Relaxed structures: Ni2Sn3

Films of Ni2Sn3 were cut with (0001) or (10-11) faces. Each has the bulk's composition, and bare surfaces. The in-plane lattice was held at the bulk's, and all atoms relaxed.

Ni2Sn3 (R-3c), relaxed in r2SCAN (our DFT code):
{"group": "R-3c", "cell": {"a": 6.435, "c": 16.335}, "sites": [["Ni", "12c", 0, 0, 0.1711], ["Sn", "18e", 0, 0.3482, 0.75]]}

Ni2Sn3 (R-3c), relaxed in LDA (CP2K):
{"group": "R-3c", "cell": {"a": 6.319, "c": 16.106}, "sites": [["Ni", "12c", 0, 0, 0.173], ["Sn", "18e", 0, 0.3522, 0.25]]}

The (0001) surface of Ni2Sn3 (R-3c), 10.9 Å film, relaxed in PBEsol (our DFT code):
20
Lattice="6.372 0 0 -3.186 5.5183 0 0 0 23.713" pbc="T T F"
Ni 0 0 6.757
Sn 4.077 0.133 7.784
Sn 1.263 1.922 7.784
Sn 4.219 3.464 7.784
Ni 0 0 9.103
Ni 0 3.679 9.148
Sn 2.101 0.118 10.479
Sn 5.219 1.761 10.479
Sn 2.238 3.639 10.479
Ni 0 3.679 11.714
Ni 3.186 1.839 11.999
Sn 0.948 1.879 13.233
Sn -2.033 3.757 13.233
Sn 1.085 5.4 13.233
Ni 0 0 14.61
Ni 3.186 1.839 14.565
Sn -1.033 2.054 15.929
Sn 1.923 3.597 15.929
Sn -0.891 5.386 15.929
Ni 0 0 16.956

The (0001) surface of Ni2Sn3 (R-3c), 10.9 Å film, relaxed in r2SCAN (our DFT code):
20
Lattice="6.4346 0 0 -3.2173 5.5725 0 0 0 23.713" pbc="T T F"
Ni 0 0 6.763
Sn 4.135 0.129 7.788
Sn 1.262 1.927 7.788
Sn 4.255 3.517 7.788
Ni 0 0 9.123
Ni 0 3.715 9.131
Sn 2.137 0.107 10.472
Sn 5.274 1.798 10.472
Sn 2.241 3.668 10.472
Ni 0 3.715 11.729
Ni 3.217 1.858 11.984
Sn 0.976 1.904 13.241
Sn -2.056 3.775 13.241
Sn 1.08 5.466 13.241
Ni 0 0 14.59
Ni 3.217 1.858 14.582
Sn -1.038 2.056 15.925
Sn 1.956 3.646 15.925
Sn -0.918 5.443 15.925
Ni 0 0 16.95

The (0001) surface of Ni2Sn3 (R-3c), 10.9 Å film, relaxed in LDA (CP2K):
20
Lattice="6.3219 0 0 -3.161 5.4749 0 0 0 23.713" pbc="T T F"
Ni 0 0 6.864
Sn 4.031 0.12 7.83
Sn 1.249 1.924 7.83
Sn 4.203 3.431 7.83
Ni 0 0 9.138
Ni 0 3.65 9.207
Sn 2.08 0.121 10.502
Sn 5.177 1.74 10.502
Sn 2.226 3.613 10.502
Ni 0 3.65 11.703
Ni 3.161 1.825 12.01
Sn 0.935 1.862 13.211
Sn -2.016 3.735 13.211
Sn 1.081 5.354 13.211
Ni 3.161 1.825 14.506
Ni 0 0 14.575
Sn -1.042 2.044 15.883
Sn 1.912 3.551 15.883
Sn -0.87 5.355 15.883
Ni 0 0 16.849

The (10-11) surface of Ni2Sn3 (R-3c), 10.5 Å film, relaxed in PBEsol (our DFT code):
20
Lattice="6.372 0 0 -3.186 5.7496 0 0 0 22.3969" pbc="T T F"
Sn -0.702 4.708 7.134
Sn 3.579 2.223 7.255
Ni 1.442 3.466 7.298
Sn 0.229 1.24 7.548
Ni 4.469 0.128 8.505
Ni 3.506 4.558 8.669
Sn 1.326 3.514 9.74
Sn 2.301 0.067 9.947
Ni 0.056 1.184 10.157
Sn 4.276 2.51 10.279
Sn 2.096 5.458 12.118
Ni 3.13 1.034 12.24
Sn 0.885 2.151 12.45
Sn -1.326 4.454 12.657
Ni 2.866 3.41 13.728
Ni 5.089 2.091 13.892
Sn 2.957 0.978 14.848
Ni -1.442 4.502 15.099
Sn 2.793 5.745 15.142
Sn 0.702 3.26 15.263

The (10-11) surface of Ni2Sn3 (R-3c), 10.5 Å film, relaxed in LDA (CP2K):
20
Lattice="6.3219 0 0 -3.161 5.6667 0 0 0 22.3969" pbc="T T F"
Sn -0.672 4.724 7.152
Sn 3.588 2.272 7.254
Ni 1.489 3.55 7.402
Sn 0.257 1.314 7.55
Ni 4.472 0.182 8.519
Ni 3.465 4.569 8.678
Sn 1.335 3.509 9.808
Sn 2.298 0.088 9.973
Ni 0.033 1.13 10.117
Sn 4.241 2.471 10.247
Sn 2.081 5.383 12.149
Ni 3.128 1.057 12.28
Sn 0.863 2.098 12.424
Sn -1.335 4.344 12.589
Ni 2.857 3.284 13.719
Ni 5.01 2.005 13.877
Sn 2.904 0.873 14.847
Ni -1.489 4.303 14.995
Sn 2.734 5.581 15.143
Sn 0.672 3.129 15.245
